Relaxed structures: PtNi2Al3

In PtNi2Al3, one Al atom in 12 (14-fold site) was replaced by Ga, Cd or Pb. All runs used one cell of 24 atoms, in which the atoms and the lattice relaxed.

PtNi2Al3 (P4/mmm), relaxed in r2SCAN:
{"group": "P4/mmm", "cell": {"a": 2.903, "c": 8.992}, "sites": [["Al", "1d", 0.5, 0.5, 0.5], ["Al", "2h", 0.5, 0.5, 0.1859], ["Ni", "2g", 0, 0, 0.3418], ["Pt", "1a", 0, 0, 0]]}

PtNi2Al3 (P4/mmm), relaxed in PBEsol:
{"group": "P4/mmm", "cell": {"a": 2.899, "c": 8.987}, "sites": [["Al", "1d", 0.5, 0.5, 0.5], ["Al", "2h", 0.5, 0.5, 0.1859], ["Ni", "2g", 0, 0, 0.3419], ["Pt", "1a", 0, 0, 0]]}

PtNi2Al3 (P4/mmm), relaxed in r2SCAN+SOC:
{"group": "P4/mmm", "cell": {"a": 2.9, "c": 8.998}, "sites": [["Al", "1d", 0.5, 0.5, 0.5], ["Al", "2h", 0.5, 0.5, 0.1858], ["Ni", "2g", 0, 0, 0.3417], ["Pt", "1a", 0, 0, 0]]}

Ga substituting for Al (14-fold site) in PtNi2Al3 (P4/mmm), 1 in 12, relaxed in r2SCAN:
{"group": "I4/mmm", "cell": {"a": 5.81, "c": 17.98}, "sites": [["Al", "2a", 0, 0, 0], ["Al", "4c", 0, 0.5, 0], ["Al", "4e", 0, 0, 0.1568], ["Al", "4e", 0, 0, 0.3425], ["Al", "8g", 0, 0.5, 0.1571], ["Ga", "2b", 0, 0, 0.5], ["Ni", "16m", 0.2497, 0.2497, 0.0792], ["Pt", "8f", 0.25, 0.25, 0.25]]}

Ga substituting for Al (14-fold site) in PtNi2Al3 (P4/mmm), 1 in 12, relaxed in PBEsol:
{"group": "I4/mmm", "cell": {"a": 5.802, "c": 17.97}, "sites": [["Al", "2a", 0, 0, 0], ["Al", "4c", 0, 0.5, 0], ["Al", "4e", 0, 0, 0.1569], ["Al", "4e", 0, 0, 0.3425], ["Al", "8g", 0, 0.5, 0.1571], ["Ga", "2b", 0, 0, 0.5], ["Ni", "16m", 0.2498, 0.2498, 0.0791], ["Pt", "8f", 0.25, 0.25, 0.25]]}

Ga substituting for Al (14-fold site) in PtNi2Al3 (P4/mmm), 1 in 12, relaxed in r2SCAN+SOC:
{"group": "I4/mmm", "cell": {"a": 5.803, "c": 18.0}, "sites": [["Al", "2a", 0, 0, 0], ["Al", "4c", 0, 0.5, 0], ["Al", "4e", 0, 0, 0.1569], ["Al", "4e", 0, 0, 0.3424], ["Al", "8g", 0, 0.5, 0.1572], ["Ga", "2b", 0, 0, 0.5], ["Ni", "16m", 0.2497, 0.2497, 0.0793], ["Pt", "8f", 0.25, 0.25, 0.25]]}

Cd substituting for Al (14-fold site) in PtNi2Al3 (P4/mmm), 1 in 12, relaxed in r2SCAN:
{"group": "I4/mmm", "cell": {"a": 5.899, "c": 17.771}, "sites": [["Al", "2a", 0, 0, 0], ["Al", "4c", 0, 0.5, 0], ["Al", "4e", 0, 0, 0.1604], ["Al", "4e", 0, 0, 0.3419], ["Al", "8g", 0, 0.5, 0.1583], ["Cd", "2b", 0, 0, 0.5], ["Ni", "16m", 0.2402, 0.2402, 0.0842], ["Pt", "8f", 0.25, 0.25, 0.25]]}

Cd substituting for Al (14-fold site) in PtNi2Al3 (P4/mmm), 1 in 12, relaxed in PBEsol:
{"group": "I4/mmm", "cell": {"a": 5.891, "c": 17.747}, "sites": [["Al", "2a", 0, 0, 0], ["Al", "4c", 0, 0.5, 0], ["Al", "4e", 0, 0, 0.1606], ["Al", "4e", 0, 0, 0.3422], ["Al", "8g", 0, 0.5, 0.1584], ["Cd", "2b", 0, 0, 0.5], ["Ni", "16m", 0.2401, 0.2401, 0.0841], ["Pt", "8f", 0.25, 0.25, 0.25]]}

Cd substituting for Al (14-fold site) in PtNi2Al3 (P4/mmm), 1 in 12, relaxed in r2SCAN+SOC:
{"group": "I4/mmm", "cell": {"a": 5.893, "c": 17.789}, "sites": [["Al", "2a", 0, 0, 0], ["Al", "4c", 0, 0.5, 0], ["Al", "4e", 0, 0, 0.1604], ["Al", "4e", 0, 0, 0.3419], ["Al", "8g", 0, 0.5, 0.1583], ["Cd", "2b", 0, 0, 0.5], ["Ni", "16m", 0.2403, 0.2403, 0.0843], ["Pt", "8f", 0.25, 0.25, 0.25]]}

Pb substituting for Al (14-fold site) in PtNi2Al3 (P4/mmm), 1 in 12, relaxed in r2SCAN:
{"group": "I4/mmm", "cell": {"a": 5.978, "c": 17.586}, "sites": [["Al", "2a", 0, 0, 0], ["Al", "4c", 0, 0.5, 0], ["Al", "4e", 0, 0, 0.1618], ["Al", "4e", 0, 0, 0.3376], ["Al", "8g", 0, 0.5, 0.1591], ["Ni", "16m", 0.2375, 0.2375, 0.0846], ["Pb", "2b", 0, 0, 0.5], ["Pt", "8f", 0.25, 0.25, 0.25]]}

Pb substituting for Al (14-fold site) in PtNi2Al3 (P4/mmm), 1 in 12, relaxed in PBEsol:
{"group": "I4/mmm", "cell": {"a": 5.973, "c": 17.549}, "sites": [["Al", "2a", 0, 0, 0], ["Al", "4c", 0, 0.5, 0], ["Al", "4e", 0, 0, 0.162], ["Al", "4e", 0, 0, 0.3378], ["Al", "8g", 0, 0.5, 0.1591], ["Ni", "16m", 0.2371, 0.2371, 0.0847], ["Pb", "2b", 0, 0, 0.5], ["Pt", "8f", 0.25, 0.25, 0.25]]}

Pb substituting for Al (14-fold site) in PtNi2Al3 (P4/mmm), 1 in 12, relaxed in r2SCAN+SOC:
{"group": "I4/mmm", "cell": {"a": 5.972, "c": 17.589}, "sites": [["Al", "2a", 0, 0, 0], ["Al", "4c", 0, 0.5, 0], ["Al", "4e", 0, 0, 0.1618], ["Al", "4e", 0, 0, 0.3375], ["Al", "8g", 0, 0.5, 0.1592], ["Ni", "16m", 0.2378, 0.2378, 0.0847], ["Pb", "2b", 0, 0, 0.5], ["Pt", "8f", 0.25, 0.25, 0.25]]}
